Computed properties of Co5Si6 (Immm)

Co5Si6 was modelled from Co5Al6 (Immm) by replacing Al by Si.

r2SCAN: meta-GGA DFT (our DFT code), gave the structure
HSE06: hybrid DFT (our DFT code), relaxed for itself
PBEsol: plane-wave DFT (our DFT code), relaxed for itself

Computing times, on virtual CPUs of a shared AMD EPYC server
Method | k-points | One run
r2SCAN (our DFT code) | 8×8×8 | 3 min on 1 CPU
PBEsol (our DFT code) | 8×8×8 | 90 s on 1 CPU
TM (VASP) | 8×8×8 | not given
r2SCAN+rVV10 (our DFT code) | 8×8×8 | 47 s on 2 CPUs
HSEsol (our DFT code) | 8×8×8 | 74 s on 16 CPUs
HSE06 (our DFT code) | 8×8×8 | 82 s on 16 CPUs
One run is the wall time to compute the 11-atom cell from scratch, at fixed geometry with those k-points, plus any analysis of its bands, orbitals and charges, which differs between methods.

r2SCAN tends to overstate a metal's moments. HSE06 tends to make a metal's bands too wide and its moments too large, so a GGA is often nearer to measurement. The density of states is a broadened average over interpolated bands, and can be 20% or more from the value at the Fermi level itself. Bulk Co5Si6 was computed with parallel spins. At its relaxed geometry under PBEsol, one antiparallel start ends about 20 meV per magnetic atom higher, and no other order was tried. That test may not hold for r2SCAN, which finds much larger moments.

{"space_group": "Immm (No. 71)", "abc_angstrom": [3.883, 5.399, 11.507], "angles": [90, 90, 90], "sites": [["Si", "4h", 0, 0.2323, 0.5], ["Si", "8l", 0, 0.2604, 0.1601], ["Co", "2a", 0, 0, 0], ["Co", "4i", 0, 0, 0.3286], ["Co", "4j", 0.5, 0, 0.1644]]}

At 0 K, PBEsol finds no imaginary vibration at the zone centre.

Property | Method and value
Formation energy (eV/atom) | r2SCAN gives −0.337, HSE06 gives −0.298, PBEsol gives −0.520
Spin moment per atom (μB) | r2SCAN gives 0.29, HSE06 gives 0.31, PBEsol gives 0.17
Volume per atom (Å³) | r2SCAN gives 10.96, HSE06 gives 10.92, PBEsol gives 10.94
Bulk modulus (GPa) | r2SCAN gives 220, PBEsol gives 212
Density of states within 0.4 eV of E_F (states/eV per atom) | r2SCAN gives 0.21, HSE06 gives 0.13, PBEsol gives 0.54

It has no band gap in r2SCAN. It has none in HSEsol or HSE06 either.